Relaxed structures: Rb2Sb2SSe3

In Rb2Sb2SSe3, one Se atom in 12 (site 1 of 3) was replaced by P, As or I. All runs used one cell of 32 atoms, in which the atoms and the lattice relaxed.

P substituting for Se (site 1 of 3) in Rb2Sb2SSe3 (P1), 1 in 12, spin-polarized, relaxed in HSE06:
32
Lattice="-7.6006 7.037 -0.0804 9.1877 2.7093 -6.1119 -1.4781 -1.3858 -12.3551" pbc="T T T"
Se 4.669 4.351 -15.615
Sb 4.477 1.805 -15.48
Rb 1.222 4.812 -15.358
Se 1.971 1.367 -15.215
Se 4.613 1.922 -12.608
Se -2.259 2.013 -12.636
Sb 2.091 1.543 -12.334
Rb 4.683 5.449 -12.295
Rb -2.254 5.558 -12.324
S -5.72 6.188 -12.152
S 1.271 6.037 -12.137
Se 2.35 1.679 -9.462
Se 1.554 8.67 -9.533
Sb -5.43 6.164 -9.387
Sb 1.45 6.144 -9.326
Rb -1.081 2.128 -9.218
Rb 5.771 2.027 -9.148
Se -1.045 5.622 -9.076
P -7.849 5.653 -9.055
Sb -7.626 5.659 -6.518
Se -5.131 6.183 -6.538
Se 1.571 6.182 -6.421
Sb -0.944 5.741 -6.178
Rb 2.287 2.739 -6.132
Sb 5.894 5.665 -6.121
Rb 1.512 9.716 -6.149
S -1.102 3.341 -5.956
S 5.721 3.266 -5.908
Se -0.748 5.837 -3.3
Sb -0.912 3.288 -3.161
Rb -4.191 6.282 -3.013
Se -3.413 2.833 -2.906

P substituting for Se (site 1 of 3) in Rb2Sb2SSe3 (P1), 1 in 12, spin-polarized, relaxed in PBEsol:
32
Lattice="-7.2792 6.7815 -0.0752 8.9434 2.7616 -6.083 -1.4267 -1.3578 -12.2557" pbc="T T T"
Rb 7.44 1.38 -18.272
Se 4.621 4.336 -15.514
Sb 4.397 1.78 -15.373
Rb 1.284 4.764 -15.257
Se 1.866 1.373 -15.105
Se -2.101 1.972 -12.535
Se 4.551 1.963 -12.521
Sb 2.011 1.599 -12.242
Rb -2.098 5.414 -12.234
Rb 4.631 5.384 -12.229
S 1.317 5.862 -12.05
S -5.473 5.968 -12.048
Se 1.652 8.509 -9.485
Se 2.327 1.755 -9.397
Sb -5.139 5.958 -9.316
Sb 1.538 5.96 -9.266
Rb -1.003 2.049 -9.137
Rb 5.636 2.053 -9.084
P -7.559 5.444 -8.967
Se -0.978 5.462 -9.02
Se -4.792 5.998 -6.457
Sb -7.305 5.454 -6.429
Se 1.656 6.084 -6.387
Rb 2.253 2.702 -6.096
Sb -0.883 5.639 -6.148
Sb 5.737 5.628 -6.101
S -1.035 3.226 -5.92
S 5.566 3.214 -5.892
Se -0.63 5.741 -3.284
Sb -0.805 3.177 -3.143
Rb -3.965 6.091 -2.965
Se -3.327 2.716 -2.893

P substituting for Se (site 1 of 3) in Rb2Sb2SSe3 (P1), 1 in 12, spin-polarized, relaxed in r2SCAN:
32
Lattice="-7.4664 6.9097 -0.1175 9.0902 2.7624 -6.102 -1.4969 -1.3442 -12.3565" pbc="T T T"
Rb 0.043 8.288 -18.508
Se 4.622 4.402 -15.612
Sb 4.427 1.844 -15.489
Rb 1.215 4.823 -15.383
Se 1.908 1.406 -15.218
Se -2.218 2.012 -12.65
Se 4.577 1.972 -12.605
Sb 2.038 1.615 -12.333
Rb -2.227 5.51 -12.334
Rb 4.627 5.454 -12.294
S 1.25 6.005 -12.168
S -5.656 6.118 -12.195
Se 2.321 1.737 -9.454
Se 1.59 8.631 -9.541
Sb -5.33 6.077 -9.432
Sb 1.486 6.089 -9.355
Rb -1.074 2.11 -9.233
Rb 5.699 2.064 -9.144
P -7.755 5.566 -9.09
Se -1.021 5.567 -9.1
Se -5.023 6.102 -6.558
Sb -7.538 5.591 -6.543
Se 1.619 6.14 -6.443
Sb -0.917 5.724 -6.202
Rb 2.252 2.724 -6.121
Sb 5.836 5.691 -6.13
S -1.101 3.314 -5.986
S 5.643 3.281 -5.923
Se -0.695 5.804 -3.31
Sb -0.857 3.241 -3.185
Rb -4.1 6.189 -3.041
Se -3.37 2.776 -2.926

As substituting for Se (site 1 of 3) in Rb2Sb2SSe3 (P1), 1 in 12, spin-polarized, relaxed in HSE06:
32
Lattice="-7.5964 7.0643 -0.1021 9.1678 2.7257 -6.1196 -1.4915 -1.3653 -12.3804" pbc="T T T"
Se 4.643 4.394 -15.654
Sb 4.475 1.845 -15.523
Rb 1.2 4.803 -15.371
Se 1.971 1.383 -15.255
Se 4.613 1.951 -12.651
Se -2.271 2.051 -12.676
Sb 1.5 8.413 -12.6
Sb 2.09 1.558 -12.377
Rb 4.663 5.498 -12.329
Rb -2.272 5.605 -12.349
S -5.715 6.233 -12.215
S 1.253 6.068 -12.139
Se 1.556 8.688 -9.552
Se 2.337 1.705 -9.493
Sb -5.436 6.219 -9.43
Rb -1.091 2.209 -9.261
Sb 1.43 6.161 -9.341
Rb 5.756 2.062 -9.179
As -7.966 5.688 -9.129
Se -1.07 5.682 -9.083
Se -5.173 6.22 -6.58
Se 1.566 6.217 -6.426
Rb 2.279 2.758 -6.152
Sb -0.945 5.778 -6.178
Rb 9.091 2.708 -6.14
Sb 5.876 5.694 -6.135
S -1.107 3.375 -5.971
S 5.71 3.294 -5.929
Se -0.745 5.853 -3.302
Sb -0.92 3.306 -3.175
Rb -4.176 6.309 -3.051
Se -3.421 2.853 -2.918

As substituting for Se (site 1 of 3) in Rb2Sb2SSe3 (P1), 1 in 12, spin-polarized, relaxed in PBEsol:
32
Lattice="-7.2715 6.8128 -0.0904 8.9213 2.7739 -6.0949 -1.4304 -1.3427 -12.2807" pbc="T T T"
Se 4.607 4.381 -15.552
Sb 4.434 1.82 -15.414
Rb 1.276 4.742 -15.263
Se 1.904 1.373 -15.148
Se -2.099 2.008 -12.57
Se 4.575 1.986 -12.559
Sb 1.563 8.247 -12.492
Sb 2.03 1.611 -12.293
Rb 4.612 5.429 -12.263
Rb -2.108 5.457 -12.253
S 1.299 5.881 -12.053
S -5.461 6.015 -12.11
Se 1.651 8.526 -9.505
Se 2.315 1.764 -9.432
Sb -5.174 6.006 -9.362
Sb 1.523 5.978 -9.273
Rb -1.006 2.133 -9.173
Rb 5.62 2.084 -9.112
As -7.709 5.476 -9.039
Se -0.999 5.525 -9.019
Se -4.852 6.034 -6.502
Se 1.662 6.118 -6.388
Rb 2.251 2.717 -6.116
Rb 8.851 2.763 -6.111
Sb -0.876 5.68 -6.143
Sb 5.723 5.655 -6.114
S 5.565 3.239 -5.907
S -1.035 3.265 -5.93
Se -0.622 5.761 -3.28
Sb -0.809 3.2 -3.151
Rb -3.948 6.116 -3.008
Se -3.33 2.736 -2.9

As substituting for Se (site 1 of 3) in Rb2Sb2SSe3 (P1), 1 in 12, spin-polarized, relaxed in r2SCAN:
32
Lattice="-7.4618 6.9396 -0.1647 9.0591 2.7899 -6.097 -1.531 -1.3024 -12.3781" pbc="T T T"
Se 4.579 4.47 -15.641
Sb 4.396 1.909 -15.527
Rb 1.176 4.855 -15.405
Se 1.878 1.456 -15.25
Se -2.251 2.07 -12.696
Se 4.556 2.017 -12.647
Sb 1.474 8.414 -12.623
Sb 2.014 1.651 -12.368
Rb -2.269 5.575 -12.361
Rb 4.584 5.518 -12.319
S -5.68 6.188 -12.281
S 1.207 6.054 -12.181
Se 1.585 8.661 -9.567
Se 2.302 1.771 -9.477
Sb -5.359 6.146 -9.499
Sb 1.448 6.12 -9.371
Rb -1.093 2.215 -9.282
Rb 5.679 2.126 -9.179
As -7.896 5.629 -9.179
Se -1.067 5.656 -9.107
Se -5.073 6.145 -6.628
Se 1.599 6.187 -6.455
Sb -0.934 5.774 -6.204
Rb 2.229 2.751 -6.136
Rb 8.971 2.759 -6.088
Sb 5.807 5.733 -6.137
S -1.122 3.362 -6.01
S 5.617 3.322 -5.945
Se -0.689 5.826 -3.314
Sb -0.87 3.267 -3.202
Rb -4.083 6.232 -3.11
Se -3.385 2.812 -2.942

I substituting for Se (site 1 of 3) in Rb2Sb2SSe3 (P1), 1 in 12, spin-polarized, relaxed in HSE06:
32
Lattice="-7.7036 7.0452 -0.1069 9.26 2.6793 -6.1397 -1.5226 -1.3665 -12.4567" pbc="T T T"
Se 4.646 4.35 -15.807
Sb 4.387 1.808 -15.576
Rb 1.236 4.878 -15.475
Se 1.819 1.443 -15.301
I 0.17 8.282 -15.27
Se 4.555 2.012 -12.765
Se -2.362 2.078 -12.803
Sb 2.049 1.531 -12.485
Rb -2.151 5.688 -12.53
S -5.665 6.178 -12.302
Sb 1.499 8.453 -12.16
S 1.34 6.052 -12.137
Sb -5.356 6.204 -9.559
Se 2.361 1.683 -9.549
Se 1.725 8.469 -9.475
Rb -1.146 2.143 -9.318
Sb 1.466 5.896 -9.317
Rb 5.804 2.002 -9.215
Se -1.05 5.612 -9.17
Se -5.307 6.219 -6.62
Se 1.566 6.163 -6.504
Rb -4.526 2.834 -6.304
Rb 2.334 2.713 -6.187
Sb 5.912 5.607 -6.19
Sb -0.952 5.689 -6.211
S 5.793 3.213 -5.994
S -1.081 3.294 -6.033
Se -0.68 5.783 -3.386
Sb -0.939 3.242 -3.186
Rb -4.097 6.325 -3.122
Se -3.45 2.845 -2.992
Rb 0 0.052 -0.063

I substituting for Se (site 1 of 3) in Rb2Sb2SSe3 (P1), 1 in 12, spin-polarized, relaxed in PBEsol:
32
Lattice="-7.3063 6.7992 -0.0485 8.9702 2.7386 -6.1426 -1.4018 -1.3772 -12.3462" pbc="T T T"
Se 4.651 4.309 -15.687
Sb 4.377 1.756 -15.48
Rb 1.359 4.74 -15.324
Se 1.772 1.386 -15.199
I 0.467 8.124 -15.172
Se -2.078 2.003 -12.659
Se 4.546 2 -12.661
Sb 2.018 1.507 -12.394
Rb -1.96 5.486 -12.396
S -5.299 5.9 -12.131
Sb 1.547 8.315 -12.086
S 1.388 5.9 -12.048
Se 2.361 1.702 -9.477
Sb -4.943 5.965 -9.363
Se 1.814 8.325 -9.401
Rb 5.682 2.043 -9.186
Rb -1.008 2.103 -9.231
Sb 1.578 5.742 -9.244
Se -0.977 5.476 -9.088
Se -4.928 6.026 -6.513
Se 1.666 6.076 -6.447
Rb -4.288 2.68 -6.221
Rb 2.331 2.692 -6.158
Sb -0.877 5.604 -6.192
Sb 5.77 5.583 -6.185
S -0.983 3.191 -5.97
S 5.667 3.169 -5.967
Se -0.548 5.724 -3.352
Sb -0.776 3.169 -3.164
Rb -3.847 6.138 -3.02
Se -3.309 2.732 -2.942
Rb 0.038 0.052 -0.097

I substituting for Se (site 1 of 3) in Rb2Sb2SSe3 (P1), 1 in 12, spin-polarized, relaxed in r2SCAN:
32
Lattice="-7.609 6.9636 -0.1373 9.1539 2.6832 -6.1276 -1.5288 -1.3242 -12.4484" pbc="T T T"
Se 4.59 4.354 -15.784
Sb 4.277 1.806 -15.563
Rb 1.23 4.886 -15.487
Se 1.686 1.472 -15.281
I 0.13 8.238 -15.282
Se -2.339 2.107 -12.798
Se 4.466 2.035 -12.738
Rb -2.14 5.669 -12.547
Sb 1.952 1.546 -12.446
S -5.643 6.097 -12.316
S 1.31 6.028 -12.165
Sb -5.25 6.111 -9.56
Se 2.326 1.682 -9.517
Se 1.722 8.446 -9.487
Rb -1.137 2.138 -9.344
Sb 1.484 5.857 -9.331
Rb 5.748 2.006 -9.228
Se -1.045 5.568 -9.19
Se -5.182 6.173 -6.633
Se 1.583 6.141 -6.513
Rb -4.483 2.806 -6.315
Rb 2.293 2.717 -6.177
Sb 5.822 5.587 -6.188
Sb -0.954 5.672 -6.231
S -1.087 3.265 -6.059
S 5.71 3.18 -6
Sb -7.662 5.754 -6.049
Se -0.642 5.751 -3.394
Sb -0.915 3.201 -3.202
Rb -4.026 6.275 -3.14
Se -3.444 2.813 -3.005
Rb 0 0.063 -0.069
